Relaxed structures: LaCuZnGa2

In LaCuZnGa2, one Cu atom in 5 was replaced by Li, Co or Ni. All runs used one cell of 25 atoms, in which the atoms and the lattice relaxed.

LaCuZnGa2 (I-4m2), relaxed in HSE06:
{"group": "I-4m2", "cell": {"a": 4.316, "c": 10.366}, "sites": [["Cu", "2c", 0, 0.5, 0.25], ["Ga", "4e", 0, 0, 0.3782], ["La", "2a", 0, 0, 0], ["Zn", "2d", 0, 0.5, 0.75]]}

LaCuZnGa2 (I-4m2), relaxed in HSEsol:
{"group": "I-4m2", "cell": {"a": 4.27, "c": 10.22}, "sites": [["Cu", "2c", 0, 0.5, 0.25], ["Ga", "4e", 0, 0, 0.3777], ["La", "2a", 0, 0, 0], ["Zn", "2d", 0, 0.5, 0.75]]}

Li substituting for Cu in LaCuZnGa2 (I-4m2), 1 in 5, relaxed in r2SCAN:
{"group": "I-4", "cell": {"a": 9.642, "c": 10.291}, "sites": [["Cu", "8g", 0.0975, 0.8012, 0.2499], ["Ga", "4e", 0, 0, 0.376], ["Ga", "8g", 0.102, 0.299, 0.1267], ["Ga", "8g", 0.1044, 0.2922, 0.8819], ["La", "2a", 0, 0, 0], ["La", "8g", 0.0996, 0.2991, 0.4955], ["Li", "2d", 0, 0.5, 0.75], ["Zn", "2c", 0, 0.5, 0.25], ["Zn", "8g", 0.0959, 0.7947, 0.7488]]}

Li substituting for Cu in LaCuZnGa2 (I-4m2), 1 in 5, relaxed in PBEsol:
{"group": "I-4", "cell": {"a": 9.555, "c": 10.186}, "sites": [["Cu", "8g", 0.098, 0.8012, 0.2501], ["Ga", "4e", 0, 0, 0.3765], ["Ga", "8g", 0.1018, 0.2988, 0.1264], ["Ga", "8g", 0.1039, 0.2931, 0.8819], ["La", "2a", 0, 0, 0], ["La", "8g", 0.0997, 0.2991, 0.4958], ["Li", "2d", 0, 0.5, 0.75], ["Zn", "2c", 0, 0.5, 0.25], ["Zn", "8g", 0.0961, 0.7952, 0.7489]]}

Li substituting for Cu in LaCuZnGa2 (I-4m2), 1 in 5, relaxed in HSE06:
{"group": "I-4", "cell": {"a": 9.681, "c": 10.402}, "sites": [["Cu", "8g", 0.099, 0.8014, 0.25], ["Ga", "4e", 0, 0, 0.3775], ["Ga", "8g", 0.1012, 0.2987, 0.1254], ["Ga", "8g", 0.1034, 0.2935, 0.8834], ["La", "2a", 0, 0, 0], ["La", "8g", 0.0997, 0.2991, 0.4953], ["Li", "2d", 0, 0.5, 0.75], ["Zn", "2c", 0, 0.5, 0.25], ["Zn", "8g", 0.0962, 0.7947, 0.7486]]}

Li substituting for Cu in LaCuZnGa2 (I-4m2), 1 in 5, relaxed in HSEsol:
{"group": "I-4", "cell": {"a": 9.581, "c": 10.256}, "sites": [["Cu", "8g", 0.0983, 0.801, 0.2502], ["Ga", "4e", 0, 0, 0.3771], ["Ga", "8g", 0.1013, 0.299, 0.1255], ["Ga", "8g", 0.1039, 0.2927, 0.8825], ["La", "2a", 0, 0, 0], ["La", "8g", 0.0997, 0.2991, 0.4958], ["Li", "2d", 0, 0.5, 0.75], ["Zn", "2c", 0, 0.5, 0.25], ["Zn", "8g", 0.0965, 0.7953, 0.7487]]}

Co substituting for Cu in LaCuZnGa2 (I-4m2), 1 in 5, spin-polarized, relaxed in r2SCAN:
{"group": "I-4", "cell": {"a": 9.604, "c": 10.259}, "sites": [["Co", "2d", 0, 0.5, 0.75], ["Cu", "8g", 0.0994, 0.7999, 0.2495], ["Ga", "4e", 0, 0, 0.3766], ["Ga", "8g", 0.099, 0.3022, 0.8759], ["Ga", "8g", 0.1004, 0.3, 0.1235], ["La", "2a", 0, 0, 0], ["La", "8g", 0.0999, 0.3002, 0.5014], ["Zn", "2c", 0, 0.5, 0.25], ["Zn", "8g", 0.0995, 0.7998, 0.7497]]}

Co substituting for Cu in LaCuZnGa2 (I-4m2), 1 in 5, spin-polarized, relaxed in PBEsol:
{"group": "I-4", "cell": {"a": 9.513, "c": 10.126}, "sites": [["Co", "2d", 0, 0.5, 0.75], ["Cu", "8g", 0.1049, 0.8014, 0.249], ["Ga", "4e", 0, 0, 0.3759], ["Ga", "8g", 0.0963, 0.3073, 0.8779], ["Ga", "8g", 0.0994, 0.2972, 0.1256], ["La", "2a", 0, 0, 0], ["La", "8g", 0.1002, 0.3001, 0.4986], ["Zn", "2c", 0, 0.5, 0.25], ["Zn", "8g", 0.0975, 0.7958, 0.7494]]}

Co substituting for Cu in LaCuZnGa2 (I-4m2), 1 in 5, spin-polarized, relaxed in HSE06:
{"group": "I-4", "cell": {"a": 9.658, "c": 10.369}, "sites": [["Co", "2d", 0, 0.5, 0.75], ["Cu", "8g", 0.0985, 0.7998, 0.2498], ["Ga", "4e", 0, 0, 0.3783], ["Ga", "8g", 0.0998, 0.3002, 0.8775], ["Ga", "8g", 0.1005, 0.3005, 0.1216], ["La", "2a", 0, 0, 0], ["La", "8g", 0.1, 0.3, 0.5013], ["Zn", "2c", 0, 0.5, 0.25], ["Zn", "8g", 0.1002, 0.8007, 0.7499]]}

Co substituting for Cu in LaCuZnGa2 (I-4m2), 1 in 5, spin-polarized, relaxed in HSEsol:
{"group": "I-4", "cell": {"a": 9.554, "c": 10.224}, "sites": [["Co", "2d", 0, 0.5, 0.75], ["Cu", "8g", 0.0986, 0.7998, 0.2497], ["Ga", "4e", 0, 0, 0.3778], ["Ga", "8g", 0.0998, 0.3003, 0.877], ["Ga", "8g", 0.1005, 0.3005, 0.1222], ["La", "2a", 0, 0, 0], ["La", "8g", 0.0999, 0.3, 0.5013], ["Zn", "2c", 0, 0.5, 0.25], ["Zn", "8g", 0.1001, 0.8005, 0.7499]]}

Ni substituting for Cu in LaCuZnGa2 (I-4m2), 1 in 5, relaxed in r2SCAN:
{"group": "I-4", "cell": {"a": 9.605, "c": 10.21}, "sites": [["Cu", "8g", 0.1021, 0.7997, 0.2495], ["Ga", "4e", 0, 0, 0.3759], ["Ga", "8g", 0.0971, 0.3054, 0.8745], ["Ga", "8g", 0.0993, 0.2993, 0.1229], ["La", "2a", 0, 0, 0], ["La", "8g", 0.1004, 0.2997, 0.5], ["Ni", "2d", 0, 0.5, 0.75], ["Zn", "2c", 0, 0.5, 0.25], ["Zn", "8g", 0.1002, 0.7992, 0.7502]]}

Ni substituting for Cu in LaCuZnGa2 (I-4m2), 1 in 5, relaxed in PBEsol:
{"group": "I-4", "cell": {"a": 9.526, "c": 10.104}, "sites": [["Cu", "8g", 0.1023, 0.8001, 0.2494], ["Ga", "4e", 0, 0, 0.3762], ["Ga", "8g", 0.0973, 0.3052, 0.8755], ["Ga", "8g", 0.0996, 0.2991, 0.1231], ["La", "2a", 0, 0, 0], ["La", "8g", 0.1003, 0.2999, 0.4999], ["Ni", "2d", 0, 0.5, 0.75], ["Zn", "2c", 0, 0.5, 0.25], ["Zn", "8g", 0.0998, 0.7988, 0.7501]]}

Ni substituting for Cu in LaCuZnGa2 (I-4m2), 1 in 5, relaxed in HSE06:
{"group": "I-4", "cell": {"a": 9.656, "c": 10.299}, "sites": [["Cu", "8g", 0.1014, 0.799, 0.2494], ["Ga", "4e", 0, 0, 0.3775], ["Ga", "8g", 0.0961, 0.3073, 0.8738], ["Ga", "8g", 0.0992, 0.3, 0.1199], ["La", "2a", 0, 0, 0], ["La", "8g", 0.1006, 0.2994, 0.5011], ["Ni", "2d", 0, 0.5, 0.75], ["Zn", "2c", 0, 0.5, 0.25], ["Zn", "8g", 0.1013, 0.8008, 0.7506]]}

Ni substituting for Cu in LaCuZnGa2 (I-4m2), 1 in 5, relaxed in HSEsol:
{"group": "I-4", "cell": {"a": 9.556, "c": 10.15}, "sites": [["Cu", "8g", 0.1016, 0.7992, 0.2495], ["Ga", "4e", 0, 0, 0.377], ["Ga", "8g", 0.0964, 0.3069, 0.8738], ["Ga", "8g", 0.0993, 0.2998, 0.1208], ["La", "2a", 0, 0, 0], ["La", "8g", 0.1005, 0.2995, 0.5008], ["Ni", "2d", 0, 0.5, 0.75], ["Zn", "2c", 0, 0.5, 0.25], ["Zn", "8g", 0.1011, 0.8004, 0.7505]]}
